Relaxed structures: La3B2N4

Films of La3B2N4 with (100) faces were cut to different thicknesses. Each has the bulk's composition, and bare surfaces. The in-plane lattice was held at the bulk's, and all atoms relaxed.

La3B2N4 (Immm), relaxed in r2SCAN+SOC:
{"group": "Immm", "cell": {"a": 3.631, "b": 6.42, "c": 10.999}, "sites": [["B", "4h", 0, 0.1419, 0.5], ["La", "2a", 0, 0, 0], ["La", "4j", 0, 0.5, 0.2008], ["N", "8l", 0, 0.2542, 0.3829]]}

The (100) surface of La3B2N4 (Immm), 3.6 Å film, relaxed in r2SCAN:
18
Lattice="6.4213 0 0 0 11.0004 0 0 0 14.7938" pbc="T T F"
La 3.211 5.5 5.732
La 0 2.546 6.464
La 0 8.454 6.464
N 1.626 4.232 6.995
N 4.795 4.232 6.995
N 1.626 6.769 6.995
N 4.795 6.769 6.995
B 0.892 5.5 7.143
B 5.529 5.5 7.143
B 2.319 0 7.651
B 4.103 0 7.651
N 1.585 1.269 7.799
N 4.836 1.269 7.799
N 1.585 9.732 7.799
N 4.836 9.732 7.799
La 3.211 2.954 8.33
La 3.211 8.046 8.33
La 0 0 9.061

The (100) surface of La3B2N4 (Immm), 3.6 Å film, relaxed in PBEsol:
18
Lattice="6.3647 0 0 0 10.9122 0 0 0 14.7938" pbc="T T F"
La 3.182 5.456 5.767
La 0 2.537 6.467
La 0 8.375 6.467
N 1.625 4.19 7.024
N 4.739 4.19 7.024
N 1.625 6.722 7.024
N 4.739 6.722 7.024
B 0.888 5.456 7.169
B 5.476 5.456 7.169
B 2.294 0 7.625
B 4.071 0 7.625
N 1.557 1.266 7.77
N 4.808 1.266 7.77
N 1.557 9.646 7.77
N 4.808 9.646 7.77
La 3.182 2.919 8.327
La 3.182 7.993 8.327
La 0 0 9.027

The (100) surface of La3B2N4 (Immm), 3.6 Å film, relaxed in r2SCAN+SOC:
18
Lattice="6.4192 0 0 0 10.9991 0 0 0 14.7938" pbc="T T F"
La 3.21 5.5 5.733
La 0 2.546 6.464
La 0 8.453 6.464
N 1.625 4.231 6.995
N 4.794 4.231 6.995
N 1.625 6.768 6.995
N 4.794 6.768 6.995
B 0.892 5.5 7.144
B 5.527 5.5 7.144
B 2.318 0 7.65
B 4.101 0 7.65
N 1.584 1.269 7.799
N 4.835 1.269 7.799
N 1.584 9.73 7.799
N 4.835 9.73 7.799
La 3.21 2.954 8.33
La 3.21 8.046 8.33
La 0 0 9.061

The (100) surface of La3B2N4 (Immm), 5.4 Å film, relaxed in r2SCAN:
27
Lattice="6.4213 0 0 0 11.0004 0 0 0 16.5876" pbc="T T F"
B 1.733 0 6.319
B 4.688 0 6.319
N 1.59 1.316 6.545
N 4.831 1.316 6.545
La 0 3.113 6.483
La 0 7.887 6.483
N 1.59 9.684 6.545
N 4.831 9.684 6.545
La 3.211 5.5 6.666
La 0 0 8.294
La 3.211 2.192 8.294
N 1.668 4.224 8.294
N 4.753 4.224 8.294
B 0.869 5.5 8.294
B 5.553 5.5 8.294
N 1.668 6.777 8.294
N 4.753 6.777 8.294
La 3.211 8.808 8.294
La 3.211 5.5 9.922
N 1.59 1.316 10.043
N 4.831 1.316 10.043
N 1.59 9.684 10.043
N 4.831 9.684 10.043
La 0 3.113 10.105
La 0 7.887 10.105
B 1.733 0 10.269
B 4.688 0 10.269

The (100) surface of La3B2N4 (Immm), 5.4 Å film, relaxed in PBEsol:
27
Lattice="6.3647 0 0 0 10.9122 0 0 0 16.5876" pbc="T T F"
B 1.728 0 6.335
B 4.636 0 6.335
La 0 3.108 6.519
La 0 7.804 6.519
N 1.571 1.322 6.563
N 4.794 1.322 6.563
N 1.571 9.59 6.563
N 4.794 9.59 6.563
La 3.182 5.456 6.684
La 0 0 8.294
La 3.182 2.176 8.294
N 1.663 4.181 8.294
N 4.702 4.181 8.294
B 0.866 5.456 8.294
B 5.499 5.456 8.294
N 1.663 6.732 8.294
N 4.702 6.732 8.294
La 3.182 8.736 8.294
La 3.182 5.456 9.904
N 1.571 1.322 10.025
N 4.794 1.322 10.025
N 1.571 9.59 10.025
N 4.794 9.59 10.025
La 0 3.108 10.068
La 0 7.804 10.068
B 1.728 0 10.252
B 4.636 0 10.252

The (100) surface of La3B2N4 (Immm), 5.4 Å film, relaxed in r2SCAN+SOC:
27
Lattice="6.4192 0 0 0 10.9991 0 0 0 16.5876" pbc="T T F"
B 1.733 0 6.319
B 4.687 0 6.319
N 1.59 1.316 6.545
N 4.829 1.316 6.545
La 0 3.113 6.482
La 0 7.886 6.482
N 1.59 9.683 6.545
N 4.829 9.683 6.545
La 3.21 5.5 6.665
La 0 0 8.294
La 3.21 2.191 8.294
N 1.667 4.223 8.294
N 4.752 4.223 8.294
B 0.869 5.5 8.294
B 5.551 5.5 8.294
N 1.667 6.776 8.294
N 4.752 6.776 8.294
La 3.21 8.808 8.294
La 3.21 5.5 9.923
N 1.59 1.316 10.042
N 4.829 1.316 10.042
N 1.59 9.683 10.042
N 4.829 9.683 10.042
La 0 3.113 10.105
La 0 7.886 10.105
B 1.733 0 10.269
B 4.687 0 10.269

The (100) surface of La3B2N4 (Immm), 7.2 Å film, relaxed in r2SCAN:
36
Lattice="6.4213 0 0 0 11.0004 0 0 0 18.3815" pbc="T T F"
La 0 2.932 6.329
La 0 8.069 6.329
B 2.27 0 6.674
B 4.151 0 6.674
La 3.211 5.5 6.686
N 1.577 1.282 6.811
N 4.844 1.282 6.811
N 1.577 9.718 6.811
N 4.844 9.718 6.811
N 1.601 4.21 7.975
N 4.82 4.21 7.975
N 1.601 6.791 7.975
N 4.82 6.791 7.975
B 0.886 5.5 8.052
B 5.535 5.5 8.052
La 0 0 8.208
La 3.211 2.211 8.337
La 3.211 8.79 8.337
La 0 3.29 10.045
La 0 7.711 10.045
La 3.211 5.5 10.173
B 2.324 0 10.33
B 4.097 0 10.33
N 1.61 1.29 10.406
N 4.811 1.29 10.406
N 1.61 9.71 10.406
N 4.811 9.71 10.406
N 1.633 4.218 11.571
N 4.788 4.218 11.571
N 1.633 6.782 11.571
N 4.788 6.782 11.571
La 0 0 11.696
B 0.941 5.5 11.708
B 5.48 5.5 11.708
La 3.211 2.568 12.053
La 3.211 8.432 12.053

The (100) surface of La3B2N4 (Immm), 7.2 Å film, relaxed in PBEsol:
36
Lattice="6.3647 0 0 0 10.9122 0 0 0 18.3815" pbc="T T F"
La 0 2.928 6.374
La 0 7.985 6.374
B 2.246 0 6.704
B 4.118 0 6.704
La 3.182 5.456 6.723
N 1.557 1.283 6.826
N 4.808 1.283 6.826
N 1.557 9.629 6.826
N 4.808 9.629 6.826
N 1.597 4.165 7.999
N 4.768 4.165 7.999
N 1.597 6.747 7.999
N 4.768 6.747 7.999
B 0.879 5.456 8.07
B 5.485 5.456 8.07
La 0 0 8.222
La 3.182 2.188 8.355
La 3.182 8.724 8.355
La 0 3.268 10.027
La 0 7.644 10.027
La 3.182 5.456 10.16
B 2.303 0 10.311
B 4.062 0 10.311
N 1.585 1.291 10.382
N 4.779 1.291 10.382
N 1.585 9.621 10.382
N 4.779 9.621 10.382
N 1.626 4.173 11.555
N 4.739 4.173 11.555
N 1.626 6.739 11.555
N 4.739 6.739 11.555
La 0 0 11.658
B 0.936 5.456 11.678
B 5.429 5.456 11.678
La 3.182 2.528 12.007
La 3.182 8.384 12.007

The (100) surface of La3B2N4 (Immm), 7.2 Å film, relaxed in r2SCAN+SOC:
36
Lattice="6.4192 0 0 0 10.9991 0 0 0 18.3815" pbc="T T F"
La 0 2.932 6.328
La 0 8.067 6.328
B 2.269 0 6.672
B 4.15 0 6.672
La 3.21 5.5 6.686
N 1.577 1.282 6.81
N 4.842 1.282 6.81
N 1.577 9.717 6.81
N 4.842 9.717 6.81
N 1.6 4.209 7.976
N 4.819 4.209 7.976
N 1.6 6.79 7.976
N 4.819 6.79 7.976
B 0.887 5.5 8.054
B 5.533 5.5 8.054
La 0 0 8.207
La 3.21 2.21 8.336
La 3.21 8.789 8.336
La 0 3.29 10.045
La 0 7.709 10.045
La 3.21 5.5 10.175
B 2.323 0 10.328
B 4.096 0 10.328
N 1.609 1.291 10.406
N 4.81 1.291 10.406
N 1.609 9.709 10.406
N 4.81 9.709 10.406
N 1.633 4.218 11.572
N 4.786 4.218 11.572
N 1.633 6.782 11.572
N 4.786 6.782 11.572
La 0 0 11.696
B 0.94 5.5 11.709
B 5.479 5.5 11.709
La 3.21 2.567 12.053
La 3.21 8.432 12.053
